Relaxed structures from a DFT study of Mn on Si's site in Si3N4 (P63/m)

They can include metastable forms and reference structures, such as a clean host or a free molecule. Learned potentials proposed many of the starting structures, and made any amorphous part.

A periodic cell (MnN96Si71, charge -1, atomic moments summing to 3.6 μB), relaxed in r2SCAN:
168
Lattice="0 13.1731 0 11.4083 6.5866 0 -3.8028 6.5866 -11.6244" pbc="T T T"
N -2.299 8.553 -10.9
N 1.022 10.982 -10.9
N 3.802 10.978 -10.896
Si -2.189 11.68 -10.899
Si 5.389 11.673 -10.899
Si 2.416 12.011 -10.9
N -2.353 13.413 -10.901
N 5.183 13.387 -10.899
N 1.343 15.126 -10.902
Si -0.224 15.857 -10.905
Mn 7.362 15.854 -10.898
N -2.792 17.597 -10.899
N -0.002 17.569 -10.901
N 4.819 17.585 -10.899
N 7.63 17.687 -10.899
Si 1.591 18.242 -10.897
Si -1.382 18.616 -10.899
Si 6.214 18.625 -10.898
N 1.415 19.968 -10.896
N 5.187 21.74 -10.895
Si 3.601 22.435 -10.892
Si 2.186 14.684 -9.452
N 3.761 15.364 -9.451
N -1.398 6.376 -9.436
Si -1.571 8.112 -9.44
N 0.03 8.783 -9.406
Si 0.216 10.496 -9.44
N -1.356 11.219 -9.443
N 6.223 11.211 -9.443
N 2.375 12.959 -9.448
Si -2.419 14.34 -9.447
Si 5.145 14.32 -9.414
N -1.026 15.369 -9.448
Si 4.012 17.071 -9.446
N 2.424 17.787 -9.446
N 6.17 19.567 -9.436
Si 1.393 20.913 -9.439
Si 6.012 21.286 -9.439
N 2.801 21.922 -9.443
N 7.604 21.963 -9.444
Si 7.809 23.681 -9.445
N 6.478 15.321 -9.27
Si -1.38 5.431 -7.99
N -2.418 8.56 -7.981
Si 3.592 9.251 -7.989
N 1.021 10.993 -7.984
N 3.791 10.962 -7.992
Si -2.219 11.646 -8
Si 5.379 11.643 -7.985
Si 2.419 12.014 -7.992
N 5.141 13.345 -7.963
N -2.399 13.377 -8.002
N 1.364 15.134 -7.993
Si -0.213 15.85 -8
Si 7.381 15.829 -7.96
N 0.003 17.563 -7.99
N 4.806 17.595 -7.992
N 7.6 17.559 -7.975
Si 1.595 18.237 -7.992
Si 6.221 18.598 -7.994
N 1.42 19.962 -7.987
N 5.181 21.737 -7.984
N 8.62 24.175 -7.99
N -1.022 15.347 -6.558
N -1.409 6.377 -6.535
Si 1.38 7.737 -6.535
Si -1.594 8.104 -6.535
N 0.001 8.778 -6.525
N 2.786 8.751 -6.537
Si 0.208 10.495 -6.537
Si 7.813 10.496 -6.539
N -1.374 11.204 -6.543
N 6.226 11.194 -6.536
N 2.385 12.962 -6.54
Si 5.189 14.32 -6.531
Si 2.217 14.687 -6.548
N 6.595 15.329 -6.486
N 3.807 15.366 -6.545
Si 4.013 17.082 -6.542
N 2.425 17.783 -6.537
N 6.192 19.551 -6.537
Si 8.987 20.911 -6.549
Si 6.015 21.274 -6.536
N 7.605 21.952 -6.541
N 0 4.385 -5.098
Si 1.59 5.061 -5.085
Si -1.38 5.426 -5.085
N 1.411 6.787 -5.083
N 5.177 8.552 -5.084
Si 3.593 9.255 -5.088
N 1.016 10.994 -5.083
N 3.798 10.972 -5.09
N 8.621 10.998 -5.088
Si 5.391 11.648 -5.084
Si 2.418 12.015 -5.088
N 5.207 13.368 -5.074
N 1.381 15.142 -5.101
N 8.988 15.142 -5.074
Si -0.207 15.839 -5.11
Si 7.4 15.838 -5.06
N 4.82 17.582 -5.089
N 7.604 17.557 -5.071
Si 9.194 18.235 -5.091
Si 6.224 18.598 -5.087
N 9.01 19.957 -5.103
N -1.013 15.332 -3.686
N 2.428 4.617 -3.633
N 6.187 6.376 -3.637
Si 1.382 7.736 -3.631
Si 6.016 8.101 -3.632
N 0.003 8.777 -3.627
N 2.781 8.761 -3.639
N 7.606 8.781 -3.637
Si 0.207 10.495 -3.632
Si 7.815 10.497 -3.633
N 6.225 11.194 -3.633
N 2.393 12.964 -3.639
N 9.998 12.963 -3.633
Si 5.184 14.324 -3.629
Si 2.21 14.692 -3.64
Si 9.82 14.687 -3.628
N 6.591 15.336 -3.613
N 3.805 15.366 -3.646
Si 4.012 17.082 -3.637
N 10.031 17.784 -3.637
Si 8.99 20.908 -3.646
Si -0.225 2.657 -2.212
N -0.005 4.387 -2.197
Si 1.585 5.059 -2.176
Si 6.224 5.427 -2.184
N 1.407 6.792 -2.178
N 5.164 8.546 -2.188
Si 3.589 9.265 -2.189
N 1.015 11.001 -2.182
N 3.804 10.978 -2.191
N 8.607 11.008 -2.183
Si 5.397 11.65 -2.178
Si 2.422 12.019 -2.183
Si 10.023 12.011 -2.177
N 5.222 13.373 -2.178
N 1.384 15.147 -2.194
N 8.987 15.151 -2.18
Si 7.397 15.838 -2.169
N 7.597 17.549 -2.174
N 4.826 17.581 -2.191
Si 9.183 18.231 -2.188
N 8.946 19.934 -2.212
N 10.276 8.741 -0.901
Si 8.947 7.734 -0.76
N 3.833 15.37 -0.766
Si 4.019 3.91 -0.736
N 2.446 4.633 -0.731
N 6.178 6.373 -0.729
Si 1.385 7.753 -0.731
Si 5.988 8.098 -0.728
N -0.001 8.789 -0.727
N 2.777 8.783 -0.74
N 7.562 8.777 -0.727
Si 0.204 10.508 -0.728
Si 7.815 10.484 -0.727
N 6.226 11.199 -0.724
N 2.405 12.964 -0.736
N 9.973 12.979 -0.735
Si 5.196 14.327 -0.728
Si 2.233 14.699 -0.736
Si 9.816 14.699 -0.726
N 6.605 15.335 -0.715
N 10.027 17.798 -0.73

A periodic cell (MnN96Si71, charge -2, atomic moments summing to 4.5 μB), relaxed in r2SCAN:
168
Lattice="0 13.1731 0 11.4083 6.5866 0 -3.8028 6.5866 -11.6244" pbc="T T T"
N -2.27 8.502 -10.899
N 1.024 10.978 -10.899
N 3.798 10.98 -10.896
Si -2.21 11.704 -10.9
Si 5.385 11.68 -10.9
Si 2.411 12.011 -10.901
N 5.171 13.39 -10.902
N -2.292 13.452 -10.905
N 1.328 15.121 -10.904
Mn 7.309 15.836 -10.9
Si -0.228 15.869 -10.904
N -2.792 17.612 -10.899
N -0.002 17.577 -10.902
N 4.81 17.599 -10.899
N 7.631 17.79 -10.894
Si 1.593 18.24 -10.897
Si -1.379 18.631 -10.898
Si 6.222 18.642 -10.896
N 1.416 19.966 -10.893
N 5.194 21.761 -10.894
Si 3.603 22.437 -10.892
Si -1.572 8.104 -9.453
Si -2.412 14.354 -9.453
Si 2.176 14.683 -9.456
N 3.746 15.359 -9.458
Si 4.019 17.065 -9.45
N -1.379 6.368 -9.422
N 0.035 8.781 -9.397
Si 0.205 10.494 -9.444
N -1.355 11.229 -9.446
N 6.221 11.221 -9.441
N 2.365 12.957 -9.447
Si 5.139 14.32 -9.408
N -1.03 15.395 -9.44
N 2.425 17.784 -9.446
N 6.134 19.584 -9.424
Si 1.393 20.913 -9.436
Si 6.015 21.296 -9.437
N 2.807 21.916 -9.443
N 7.607 21.977 -9.442
Si 7.809 23.695 -9.445
N 6.442 15.309 -9.213
Si -1.377 5.431 -7.982
N -2.413 8.564 -7.981
Si 3.591 9.251 -7.988
N 1.019 10.994 -7.988
N 3.787 10.96 -7.993
Si 5.372 11.643 -7.982
Si -2.225 11.651 -8.011
Si 2.417 12.014 -7.992
N 5.117 13.337 -7.955
N -2.405 13.386 -8.011
N 1.359 15.132 -7.994
Si 7.378 15.824 -7.964
Si -0.209 15.86 -7.997
N 0.006 17.569 -7.976
N 4.8 17.599 -7.99
N 7.596 17.561 -7.962
Si 1.6 18.234 -7.991
Si 6.215 18.601 -7.998
N 1.424 19.958 -7.984
N 5.186 21.755 -7.98
N 8.618 24.18 -7.986
N -1.026 15.347 -6.563
Si 8.984 20.91 -6.553
N -1.405 6.381 -6.528
Si 1.378 7.735 -6.534
Si -1.594 8.108 -6.539
N 2.785 8.749 -6.536
N 0.004 8.78 -6.521
Si 0.202 10.498 -6.545
Si 7.812 10.501 -6.536
N -1.38 11.206 -6.549
N 6.224 11.197 -6.533
N 2.379 12.965 -6.541
Si 5.189 14.323 -6.535
Si 2.215 14.691 -6.549
N 6.6 15.325 -6.475
N 3.805 15.367 -6.546
Si 4.013 17.082 -6.542
N 2.426 17.782 -6.532
N 6.188 19.553 -6.537
Si 6.016 21.277 -6.537
N 7.606 21.957 -6.539
N -0.002 4.385 -5.093
Si 1.589 5.059 -5.08
Si -1.381 5.428 -5.08
N 1.409 6.786 -5.081
N 5.177 8.557 -5.086
Si 3.591 9.257 -5.089
N 1.013 10.997 -5.091
N 3.797 10.973 -5.096
N 8.618 11.002 -5.083
Si 5.388 11.653 -5.082
Si 2.416 12.016 -5.091
N 5.203 13.372 -5.074
N 1.382 15.146 -5.102
N 8.993 15.148 -5.074
Si -0.208 15.838 -5.117
Si 7.401 15.837 -5.056
N 4.816 17.581 -5.087
N 7.602 17.559 -5.07
Si 9.191 18.239 -5.097
Si 6.219 18.599 -5.088
N 9.002 19.96 -5.105
N -1.007 15.326 -3.696
N 2.426 4.618 -3.628
N 6.181 6.377 -3.638
Si 1.379 7.738 -3.629
Si 6.012 8.101 -3.632
N 0.004 8.784 -3.629
N 2.778 8.764 -3.641
N 7.602 8.781 -3.639
Si 0.207 10.501 -3.637
Si 7.813 10.496 -3.629
N 6.224 11.192 -3.635
N 2.394 12.968 -3.646
N 9.995 12.967 -3.631
Si 5.185 14.322 -3.626
Si 2.208 14.697 -3.637
Si 9.823 14.691 -3.628
N 6.591 15.334 -3.61
N 3.807 15.364 -3.649
Si 4.009 17.082 -3.633
N 10.03 17.788 -3.642
Si 8.99 20.912 -3.645
Si -0.227 2.653 -2.209
N -0.007 4.389 -2.206
Si 1.58 5.062 -2.167
Si 6.219 5.426 -2.185
N 1.41 6.8 -2.174
N 5.158 8.544 -2.189
Si 3.59 9.272 -2.195
N 1.013 11.007 -2.188
N 3.808 10.98 -2.206
N 8.603 11.015 -2.183
Si 5.401 11.65 -2.177
Si 2.426 12.018 -2.192
Si 10.02 12.015 -2.17
N 5.226 13.372 -2.175
N 1.388 15.147 -2.193
N 8.993 15.169 -2.183
Si 7.397 15.837 -2.168
N 7.59 17.547 -2.174
N 4.821 17.581 -2.187
Si 9.175 18.229 -2.193
N 8.92 19.924 -2.225
N 10.241 8.728 -0.961
Si 8.941 7.734 -0.771
N 2.424 12.954 -0.752
N 3.838 15.368 -0.775
Si 4.009 3.907 -0.731
N 2.447 4.643 -0.73
N 6.168 6.371 -0.73
Si 1.391 7.769 -0.731
Si 5.977 8.095 -0.726
N 0.002 8.804 -0.729
N 2.775 8.81 -0.746
N 7.547 8.772 -0.725
Si 0.204 10.522 -0.728
Si 7.821 10.478 -0.724
N 6.226 11.195 -0.725
N 9.939 12.997 -0.744
Si 5.196 14.327 -0.725
Si 2.231 14.691 -0.72
Si 9.819 14.71 -0.728
N 6.61 15.33 -0.715
N 10.025 17.808 -0.734

A periodic cell (MnN96Si71, atomic moments summing to 2.8 μB), relaxed in r2SCAN:
168
Lattice="0 13.1731 0 11.4083 6.5866 0 -3.8028 6.5866 -11.6244" pbc="T T T"
N -2.414 8.529 -10.899
N 1.017 10.992 -10.9
N 3.806 10.984 -10.895
Si -2.203 11.66 -10.9
Si 5.399 11.666 -10.898
Si 2.418 12.014 -10.9
N -2.382 13.387 -10.902
N 5.234 13.399 -10.899
N 1.366 15.14 -10.903
Mn 7.32 15.81 -10.899
Si -0.214 15.853 -10.906
N -2.789 17.591 -10.898
N -0.003 17.569 -10.9
N 4.828 17.561 -10.898
N 7.602 17.624 -10.897
Si 1.59 18.243 -10.896
Si -1.385 18.61 -10.898
Si 6.202 18.621 -10.896
N 1.405 19.967 -10.893
N 5.177 21.737 -10.892
Si 3.593 22.44 -10.889
Si 2.203 14.687 -9.453
N -1.019 15.355 -9.456
N -1.416 6.379 -9.439
Si -1.596 8.103 -9.42
N -0.005 8.781 -9.441
N 2.783 8.762 -9.441
Si 0.208 10.498 -9.446
N -1.374 11.204 -9.446
N 6.229 11.209 -9.442
N 2.389 12.964 -9.449
Si -2.42 14.334 -9.449
Si 5.168 14.32 -9.416
N 3.791 15.364 -9.447
Si 4.009 17.078 -9.44
N 2.429 17.792 -9.446
N 6.175 19.561 -9.44
Si 1.38 20.915 -9.442
Si 6.012 21.286 -9.44
N 7.605 21.958 -9.446
Si 7.814 23.676 -9.443
N 6.547 15.336 -9.289
Si -1.382 5.429 -7.986
N -2.422 8.561 -7.967
Si 3.591 9.256 -7.988
N 1.017 10.995 -7.994
N 3.798 10.969 -7.993
Si 5.388 11.645 -7.984
Si -2.212 11.657 -7.994
Si 2.42 12.013 -7.995
N -2.393 13.381 -8.002
N 5.184 13.362 -7.97
N 1.375 15.141 -8.001
Si -0.208 15.849 -8.007
N 0.002 17.565 -7.997
N 4.816 17.586 -7.992
N 7.605 17.573 -7.971
Si 1.593 18.242 -7.992
Si 6.22 18.605 -7.989
N 1.41 19.967 -7.989
N 5.178 21.734 -7.987
N 8.623 24.172 -7.99
Si 7.402 15.857 -7.926
Si 2.219 14.688 -6.553
N -1.017 15.348 -6.563
N -1.408 6.379 -6.534
Si 1.384 7.741 -6.535
Si -1.587 8.104 -6.521
N 0.004 8.781 -6.532
N 2.787 8.757 -6.536
Si 0.21 10.498 -6.54
Si 7.815 10.498 -6.537
N -1.373 11.205 -6.542
N 6.229 11.198 -6.534
N 2.391 12.963 -6.545
Si 5.191 14.327 -6.524
N 6.594 15.344 -6.483
N 3.809 15.368 -6.545
Si 4.014 17.085 -6.538
N 2.429 17.79 -6.54
N 6.192 19.554 -6.536
Si 8.989 20.916 -6.55
Si 6.015 21.278 -6.535
N 7.606 21.954 -6.541
N 0.003 4.39 -5.098
Si 1.593 5.067 -5.087
Si -1.38 5.429 -5.082
N 1.412 6.791 -5.084
N 5.18 8.556 -5.083
Si 3.596 9.259 -5.086
N 1.018 10.996 -5.088
N 3.803 10.975 -5.088
N 8.623 10.998 -5.085
Si 5.394 11.651 -5.081
Si 2.421 12.015 -5.092
N 5.212 13.374 -5.073
N 1.384 15.144 -5.106
N 8.989 15.145 -5.069
Si -0.202 15.846 -5.121
Si 7.403 15.846 -5.05
N 4.821 17.584 -5.085
N 7.607 17.564 -5.07
Si 9.198 18.24 -5.089
Si 6.224 18.603 -5.084
N 9.014 19.962 -5.101
Si 2.217 14.69 -3.653
N -1.014 15.346 -3.69
Si 8.992 20.915 -3.651
N 2.43 4.619 -3.634
N 6.192 6.378 -3.631
Si 1.385 7.742 -3.633
Si 6.017 8.103 -3.632
N 0.004 8.781 -3.627
N 2.785 8.763 -3.635
N 7.608 8.782 -3.635
Si 0.21 10.497 -3.635
Si 7.815 10.499 -3.633
N 6.229 11.202 -3.628
N 2.394 12.965 -3.641
N 9.997 12.967 -3.63
Si 5.187 14.327 -3.624
Si 9.821 14.691 -3.621
N 6.591 15.342 -3.609
N 3.807 15.368 -3.638
Si 4.013 17.085 -3.634
N 10.034 17.787 -3.636
Si -0.204 2.683 -2.247
N 0 4.4 -2.199
Si 1.591 5.07 -2.182
Si 6.224 5.428 -2.181
N 1.412 6.795 -2.179
N 5.175 8.554 -2.183
Si 3.593 9.262 -2.185
N 1.017 10.998 -2.182
N 3.803 10.979 -2.182
N 8.618 11 -2.179
Si 5.395 11.655 -2.176
Si 2.42 12.016 -2.187
Si 10.022 12.018 -2.178
N 5.212 13.379 -2.171
N 1.381 15.147 -2.207
N 8.983 15.149 -2.172
Si 7.395 15.843 -2.163
N 4.82 17.582 -2.18
N 7.602 17.556 -2.172
Si 9.192 18.233 -2.187
N 8.986 19.95 -2.205
N 10.347 8.752 -0.885
Si 8.969 7.734 -0.758
Si 2.207 14.689 -0.754
Si 4.01 3.912 -0.729
N 2.428 4.618 -0.729
N 6.191 6.377 -0.727
Si 1.383 7.747 -0.73
Si 6.004 8.101 -0.729
N 0 8.785 -0.724
N 2.783 8.769 -0.734
N 7.592 8.778 -0.73
Si 0.208 10.503 -0.728
Si 7.811 10.491 -0.73
N 6.231 11.205 -0.722
N 2.387 12.966 -0.734
N 9.978 12.974 -0.727
Si 5.182 14.328 -0.72
Si 9.816 14.699 -0.721
N 6.585 15.348 -0.713
N 3.798 15.368 -0.731
N 10.032 17.796 -0.729

A periodic cell (MnN48Si35, charge +1, net moment 2 μB), relaxed in HSE06:
84
Lattice="3.8028 -6.5866 5.8122 -7.6055 0 5.8122 -3.8028 -6.5866 -5.8122" pbc="T T T"
N -2.778 -8.772 -2.177
N -6.201 -6.388 -2.175
N -2.422 -4.611 -2.168
N -1.02 -11.02 -0.773
Si -3.597 -9.268 -0.732
N -5.173 -8.556 -0.724
N -9.026 -6.789 -0.729
N -1.418 -6.789 -0.727
Si -6.221 -5.436 -0.723
Si -1.584 -5.057 -0.714
N -4.821 -4.411 -0.713
N -1.371 -1.974 -0.729
Mn -0.238 -10.465 0.726
N -7.605 -8.777 0.728
N -2.775 -8.786 0.728
N 0.006 -8.751 0.724
Si -6.013 -8.106 0.726
Si -8.987 -7.74 0.724
Si -1.435 -7.706 0.728
N -6.197 -6.382 0.727
N -2.425 -4.615 0.733
Si -4.012 -3.912 0.739
N -3.798 -2.198 0.722
Si -2.205 -1.533 0.727
Si -2.451 -12.044 2.184
Si -5.397 -11.657 2.164
N -3.803 -10.981 2.177
N -1.019 -11.023 2.224
Si -3.596 -9.267 2.186
N -5.174 -8.554 2.18
N -9.029 -6.789 2.18
N -1.414 -6.79 2.182
Si -6.221 -5.434 2.177
Si 1.385 -5.425 2.18
Si -9.188 -5.071 2.206
Si -1.589 -5.056 2.185
N -7.608 -4.394 2.177
N -4.824 -4.41 2.183
N 0.005 -4.392 2.182
Si -7.381 -2.68 2.181
Si 0.216 -2.676 2.178
N -1.369 -1.973 2.181
N -6.225 -11.198 3.619
Si -7.799 -10.487 3.595
N -7.602 -8.774 3.644
N -2.776 -8.772 3.631
N 0.004 -8.78 3.616
Si -6.007 -8.098 3.63
Si 1.601 -8.109 3.632
Si -8.992 -7.743 3.63
Si -1.381 -7.742 3.635
N -6.198 -6.379 3.632
N 1.408 -6.386 3.627
N -2.428 -4.615 3.633
Si -4.013 -3.91 3.631
N -6.583 -2.176 3.631
N -3.801 -2.196 3.633
Si -2.208 -1.529 3.634
Si -5.181 -1.158 3.63
Si -0.195 -10.491 3.669
Si -5.385 -11.659 5.057
N -3.804 -10.981 5.086
Si -3.58 -9.267 5.085
N -5.167 -8.557 5.081
N -1.403 -6.793 5.084
Si 1.352 -5.456 5.083
Si -6.22 -5.426 5.08
Si -1.598 -5.068 5.083
N -7.601 -4.391 5.088
N -4.821 -4.41 5.079
N -0.001 -4.396 5.089
Si -7.388 -2.674 5.085
N -6.231 -11.187 6.538
N -2.78 -8.764 6.538
Si -5.95 -8.08 6.536
Si -1.375 -7.744 6.537
N -6.187 -6.377 6.537
N 1.417 -6.388 6.538
N -2.43 -4.615 6.532
Si -4.013 -3.906 6.524
N -6.584 -2.174 6.538
N -5.168 -8.56 7.991
N -1.404 -6.792 7.989
N -4.818 -4.407 7.977

A periodic cell (MnN48Si35, net moment 3 μB), relaxed in HSE06:
84
Lattice="3.8028 -6.5866 5.8122 -7.6055 0 5.8122 -3.8028 -6.5866 -5.8122" pbc="T T T"
N -2.781 -8.759 -2.179
N -6.22 -6.399 -2.158
N -2.417 -4.603 -2.159
N -1.051 -11.006 -0.872
Si -3.587 -9.271 -0.73
N -5.168 -8.558 -0.722
N -9.02 -6.791 -0.733
N -1.424 -6.785 -0.725
Si -6.219 -5.434 -0.714
Si -1.582 -5.058 -0.714
N -4.814 -4.416 -0.677
N -1.369 -1.962 -0.73
Mn -0.269 -10.534 0.726
N -7.601 -8.777 0.715
N -2.768 -8.787 0.727
N -0.002 -8.732 0.726
Si -6.008 -8.108 0.728
Si -8.983 -7.736 0.725
Si -1.396 -7.726 0.728
N -6.199 -6.385 0.736
N -2.415 -4.606 0.738
N -3.792 -2.188 0.734
Si -2.199 -1.51 0.727
Si -4.003 -3.906 0.753
Si -2.432 -12.028 2.207
Si -5.393 -11.655 2.164
N -3.805 -10.983 2.175
Si -3.588 -9.27 2.184
N -5.168 -8.554 2.179
N -9.02 -6.79 2.183
N -1.427 -6.786 2.183
Si -6.223 -5.433 2.183
Si 1.391 -5.43 2.169
Si -9.197 -5.067 2.202
Si -1.582 -5.059 2.187
N -7.605 -4.393 2.183
N -4.819 -4.413 2.189
N 0.01 -4.389 2.181
Si -7.39 -2.677 2.18
Si 0.218 -2.672 2.18
N -1.367 -1.963 2.182
N -1.05 -11.014 2.323
N -6.224 -11.196 3.61
Si -7.809 -10.489 3.573
N -7.6 -8.773 3.612
N -2.782 -8.761 3.633
Si -6.008 -8.106 3.632
Si 1.59 -8.115 3.625
Si -8.984 -7.739 3.635
Si -1.378 -7.742 3.632
N -6.193 -6.382 3.633
N 1.39 -6.398 3.61
N -2.423 -4.61 3.634
Si -4.01 -3.913 3.631
N -6.582 -2.174 3.631
N -3.8 -2.2 3.629
Si -2.209 -1.529 3.639
Si -5.178 -1.156 3.628
Si -0.206 -10.496 3.691
N 0 -8.783 3.65
Si -5.393 -11.655 5.06
N -3.801 -10.98 5.085
Si -3.587 -9.264 5.084
N -5.172 -8.561 5.084
N -1.41 -6.793 5.086
Si -6.219 -5.431 5.082
Si 1.372 -5.439 5.055
Si -1.591 -5.068 5.082
N -7.596 -4.388 5.092
N -4.819 -4.412 5.071
N -0.003 -4.397 5.083
Si -7.39 -2.67 5.085
N -6.217 -11.225 6.537
N -2.781 -8.765 6.538
Si -6.004 -8.105 6.535
Si -1.378 -7.744 6.536
N -6.185 -6.38 6.53
N 1.44 -6.363 6.536
N -2.426 -4.613 6.528
Si -4.009 -3.907 6.511
N -6.584 -2.168 6.538
N -4.814 -4.41 7.944
N -5.173 -8.564 7.986
N -1.407 -6.794 7.986

A periodic cell (MnN48Si35, charge -1, net moment 4 μB), relaxed in HSE06:
84
Lattice="3.8028 -6.5866 5.8122 -7.6055 0 5.8122 -3.8028 -6.5866 -5.8122" pbc="T T T"
N -2.791 -8.746 -2.179
N -6.253 -6.42 -2.154
N -2.407 -4.597 -2.177
N -1.129 -11.025 -0.894
Si -3.582 -9.278 -0.727
N -5.17 -8.563 -0.722
N -9.005 -6.79 -0.733
N -1.429 -6.776 -0.73
Si -6.205 -5.441 -0.725
Si -1.584 -5.053 -0.729
N -4.79 -4.445 -0.677
N -1.372 -1.961 -0.731
Mn -0.238 -10.486 0.728
N -7.603 -8.778 0.714
N -2.774 -8.764 0.726
N 0.033 -8.664 0.727
Si -6.009 -8.11 0.729
Si -8.979 -7.725 0.727
Si -1.379 -7.72 0.727
N -6.193 -6.387 0.736
N -2.402 -4.601 0.735
Si -3.994 -3.918 0.745
N -3.797 -2.2 0.732
Si -2.21 -1.51 0.724
Si -2.46 -12.033 2.209
Si -5.416 -11.656 2.175
N -3.837 -10.984 2.165
Si -3.584 -9.278 2.179
N -5.171 -8.559 2.18
N -9 -6.791 2.189
N -1.434 -6.779 2.185
Si -6.207 -5.439 2.186
Si 1.393 -5.427 2.177
Si -9.167 -5.056 2.18
Si -1.579 -5.057 2.188
N -7.567 -4.391 2.216
N -4.801 -4.428 2.185
N 0.011 -4.382 2.185
Si -7.38 -2.678 2.184
Si 0.216 -2.666 2.181
N -1.372 -1.966 2.18
N -1.12 -11.043 2.347
N -6.23 -11.201 3.628
Si -7.834 -10.511 3.611
N -7.602 -8.786 3.625
N -2.785 -8.753 3.627
N -0.008 -8.805 3.646
Si -6.01 -8.117 3.637
Si 1.578 -8.127 3.618
Si -8.98 -7.741 3.638
Si -1.374 -7.749 3.625
N -6.186 -6.388 3.638
N 1.344 -6.416 3.601
N -2.427 -4.612 3.634
Si -4.009 -3.914 3.627
N -6.576 -2.169 3.636
N -3.803 -2.207 3.622
Si -2.214 -1.535 3.64
Si -5.172 -1.152 3.633
Si -0.223 -10.529 3.657
Si -5.367 -11.642 5.081
N -3.765 -10.978 5.052
Si -3.577 -9.267 5.079
N -5.153 -8.549 5.083
N -1.418 -6.8 5.083
Si -6.217 -5.425 5.082
Si 1.345 -5.446 5.052
Si -1.607 -5.075 5.088
N -7.596 -4.382 5.095
N -4.822 -4.4 5.066
N -0.033 -4.398 5.087
Si -7.391 -2.664 5.086
N -6.098 -11.189 6.538
N -2.773 -8.77 6.539
Si -5.986 -8.082 6.535
Si -1.374 -7.747 6.536
N -6.152 -6.353 6.53
N 1.384 -6.38 6.536
N -2.449 -4.628 6.531
Si -4.02 -3.905 6.517
N -6.585 -2.159 6.539
N -5.153 -8.547 7.99
N -1.417 -6.797 7.987
N -4.816 -4.405 7.95

A periodic cell (MnN48Si35, charge -2, net moment 5 μB), relaxed in HSE06:
84
Lattice="3.8028 -6.5866 5.8122 -7.6055 0 5.8122 -3.8028 -6.5866 -5.8122" pbc="T T T"
N -2.797 -8.738 -2.178
N -2.395 -4.585 -2.184
N -6.274 -6.438 -2.146
N -1.164 -11.04 -0.954
Si -3.576 -9.284 -0.723
N -5.171 -8.571 -0.721
N -8.987 -6.81 -0.746
N -1.458 -6.76 -0.734
Si -6.197 -5.442 -0.73
Si -1.583 -5.044 -0.736
N -4.774 -4.46 -0.664
N -1.373 -1.956 -0.737
Mn -0.286 -10.516 0.728
N -7.598 -8.777 0.708
N -2.79 -8.748 0.727
N 0.03 -8.56 0.74
Si -6.005 -8.111 0.732
Si -8.973 -7.72 0.728
Si -1.375 -7.704 0.731
N -6.188 -6.388 0.737
N -2.388 -4.583 0.738
Si -3.987 -3.922 0.747
N -3.798 -2.203 0.733
Si -2.212 -1.508 0.721
Si -2.462 -12.038 2.217
Si -5.421 -11.659 2.178
N -3.845 -10.99 2.157
Si -3.581 -9.283 2.178
N -5.173 -8.563 2.184
N -8.98 -6.807 2.201
N -1.474 -6.762 2.197
Si -6.203 -5.442 2.189
Si 1.409 -5.416 2.178
Si -9.162 -5.069 2.166
Si -1.574 -5.05 2.192
N -7.555 -4.394 2.228
N -4.791 -4.438 2.185
N 0.018 -4.377 2.187
Si -7.389 -2.682 2.182
Si 0.22 -2.661 2.181
N -1.371 -1.965 2.177
N -1.152 -11.061 2.41
N -6.225 -11.21 3.63
Si -7.83 -10.513 3.617
N -7.599 -8.786 3.63
N -2.794 -8.747 3.63
Si -6.01 -8.12 3.647
Si 1.566 -8.133 3.606
Si -1.381 -7.748 3.621
N -6.177 -6.386 3.643
N 1.317 -6.427 3.585
N -2.421 -4.6 3.639
Si -4.003 -3.914 3.622
N -6.576 -2.169 3.633
N -3.8 -2.214 3.606
Si -2.214 -1.542 3.641
Si -5.168 -1.159 3.625
Si -0.222 -10.537 3.657
N -0.017 -8.808 3.66
Si -8.977 -7.744 3.65
N -3.753 -10.982 5.037
Si 1.343 -5.451 5.04
Si -5.359 -11.659 5.092
Si -3.585 -9.271 5.079
N -5.152 -8.544 5.089
N -1.428 -6.802 5.084
Si -6.206 -5.415 5.084
Si -1.609 -5.076 5.09
N -7.59 -4.377 5.097
N -4.818 -4.383 5.057
N -0.04 -4.403 5.09
Si -7.392 -2.659 5.083
N -6.055 -11.256 6.535
N -2.773 -8.778 6.539
Si -6.01 -8.061 6.537
Si -1.377 -7.752 6.532
N 1.375 -6.384 6.534
N -6.094 -6.318 6.53
N -2.453 -4.635 6.53
Si -4.016 -3.902 6.513
N -6.585 -2.151 6.537
N -4.808 -4.388 7.944
N -5.151 -8.542 7.987
N -1.421 -6.802 7.981
